Au2InBi (P4/mmm)

This crystal was derived from Ni2InBi (Pmm2; itself made from NiSi by substitution) by replacing Ni by Au.

How was it computed?
The geometry is from r2SCAN (our DFT code, 500 eV cutoff) under symmetry constraints. Values from the hybrid HSE06 (our DFT code), PBEsol (our DFT code) and the machine-learned potential PET-MAD-S 1.6 follow a separate relaxation.

Computing times, on virtual CPUs of a shared AMD EPYC server
Method | k-points | One run
r2SCAN (our DFT code) | 9×9×6 | 28 s on 1 CPU
r2SCAN (VASP) | 9×9×6 | not given
PBEsol (our DFT code) | 9×9×6 | 36 s on 1 CPU
rMGGAC (VASP) | 9×9×6 | not given
LAK (VASP) | 9×9×6 | not given
HSE06 (our DFT code) | 7×7×5 | 64 s on 2 CPUs
HSEsol (our DFT code) | 7×7×5 | 50 s on 2 CPUs
PET-MAD-S 1.6 | n/a | under 1 s on 1 CPU
One run is the wall time to compute the 4-atom cell from scratch, at fixed geometry with those k-points, plus any analysis of its bands, orbitals and charges, which differs between methods.

The Fermi velocity is from interpolated bands, which at times puts it 10 to 20% too low. HSE06 tends to make a metal's bands too wide and its moments too large, so a GGA is often nearer to measurement. The density of states is a broadened average over interpolated bands, and can be 20% or more from the value at the Fermi level itself. The k-mesh alone can make changes of about 3% in the density of states, so its trend here is hardly resolved. A review of the runs doubts the density of states, mean Fermi velocity and volume per atom from HSE06 (our DFT code) and HSEsol (our DFT code), as the k-mesh, or the interpolation on it, may be too coarse. A review of the runs doubts the density of states and mean Fermi velocity from rMGGAC (VASP), as the run may have ended in a false, metastable or unconverged electronic or spin state.

Where are the atoms?
The crystal is tetragonal, P4/mmm (No. 123), with a = 4.106 Å, c = 5.802 Å. Its sites are Au 1b (0, 0, 1/2), 1c (1/2, 1/2, 0); In 1a (0, 0, 0); Bi 1d (1/2, 1/2, 1/2).

What does the calculation predict?
Property | Method and value
Formation energy (eV/atom) | r2SCAN gives −0.078, HSE06 gives −0.026, PBEsol gives −0.046, PET-MAD-S 1.6 gives −0.071
Volume per atom (Å³) | r2SCAN gives 24.45, HSE06 gives 24.59, PBEsol gives 23.79, PET-MAD-S 1.6 gives 24.39
Bulk modulus (GPa) | PET-MAD-S 1.6 gives 75
Density of states at E_F (states/eV per atom) | r2SCAN gives 0.42, HSE06 gives 0.44, PBEsol gives 0.42
Highest phonon at Γ (cm⁻¹) | HSE06 gives 109, PBEsol gives 119, PET-MAD-S 1.6 gives 118
Mean Fermi velocity (10⁵ m/s) | r2SCAN gives 10.3, HSE06 gives 9.2, PBEsol gives 10.1

It has no band gap in r2SCAN. It has none in HSE06 or HSEsol either. LAK in the program VASP disagrees on the volume per atom, giving 27.44 Å³.

What is known of its stability?
At 0 K, PBEsol finds almost no stiffness against one strain.